Relaxed structures: TaSi5C6

Biaxial strain was applied to TaSi5C6 in the (0001) plane. Positive strain is tensile. Indices refer to the conventional cell of the ordered crystal (P3m1). The atoms and the rest of the lattice relaxed, so that the only stress is the imposed one.

TaSi5C6 (P3m1), +1% biaxial strain in the (0001) plane, relaxed in PBE (GPAW):
{"group": "P3m1", "cell": {"a": 3.17, "c": 15.686}, "sites": [["C", "1a", 0, 0, 0.1343], ["C", "1a", 0, 0, 0.6168], ["C", "1b", "1/3", "2/3", 0.2947], ["C", "1b", "1/3", "2/3", 0.9737], ["C", "1c", "2/3", "1/3", 0.4554], ["C", "1c", "2/3", "1/3", 0.7766], ["Si", "1a", 0, 0, 0.0111], ["Si", "1a", 0, 0, 0.4944], ["Si", "1b", "1/3", "2/3", 0.1724], ["Si", "1c", "2/3", "1/3", 0.3332], ["Si", "1c", "2/3", "1/3", 0.6554], ["Ta", "1b", "1/3", "2/3", 0.8357]]}

TaSi5C6 (P3m1), +2% biaxial strain in the (0001) plane, relaxed in PBE (GPAW):
{"group": "P3m1", "cell": {"a": 3.201, "c": 15.638}, "sites": [["C", "1a", 0, 0, 0.1342], ["C", "1a", 0, 0, 0.6172], ["C", "1b", "1/3", "2/3", 0.2947], ["C", "1b", "1/3", "2/3", 0.9736], ["C", "1c", "2/3", "1/3", 0.4556], ["C", "1c", "2/3", "1/3", 0.7774], ["Si", "1a", 0, 0, 0.0106], ["Si", "1a", 0, 0, 0.4944], ["Si", "1b", "1/3", "2/3", 0.1721], ["Si", "1c", "2/3", "1/3", 0.333], ["Si", "1c", "2/3", "1/3", 0.6557], ["Ta", "1b", "1/3", "2/3", 0.8353]]}

TaSi5C6 (P3m1), +3% biaxial strain in the (0001) plane, relaxed in PBE (GPAW):
{"group": "P3m1", "cell": {"a": 3.233, "c": 15.59}, "sites": [["C", "1a", 0, 0, 0.134], ["C", "1a", 0, 0, 0.6176], ["C", "1b", "1/3", "2/3", 0.2947], ["C", "1b", "1/3", "2/3", 0.9734], ["C", "1c", "2/3", "1/3", 0.4558], ["C", "1c", "2/3", "1/3", 0.7782], ["Si", "1a", 0, 0, 0.0101], ["Si", "1a", 0, 0, 0.4945], ["Si", "1b", "1/3", "2/3", 0.1717], ["Si", "1c", "2/3", "1/3", 0.3329], ["Si", "1c", "2/3", "1/3", 0.656], ["Ta", "1b", "1/3", "2/3", 0.8348]]}

TaSi5C6 (P3m1), +3% biaxial strain in the (0001) plane, other dimensions held, relaxed in PBE (GPAW):
{"group": "P3m1", "cell": {"a": 3.233, "c": 15.735}, "sites": [["C", "1a", 0, 0, 0.134], ["C", "1a", 0, 0, 0.6174], ["C", "1b", "1/3", "2/3", 0.2947], ["C", "1b", "1/3", "2/3", 0.9731], ["C", "1c", "2/3", "1/3", 0.4557], ["C", "1c", "2/3", "1/3", 0.7779], ["Si", "1a", 0, 0, 0.0104], ["Si", "1a", 0, 0, 0.4946], ["Si", "1b", "1/3", "2/3", 0.172], ["Si", "1c", "2/3", "1/3", 0.3331], ["Si", "1c", "2/3", "1/3", 0.6561], ["Ta", "1b", "1/3", "2/3", 0.8349]]}
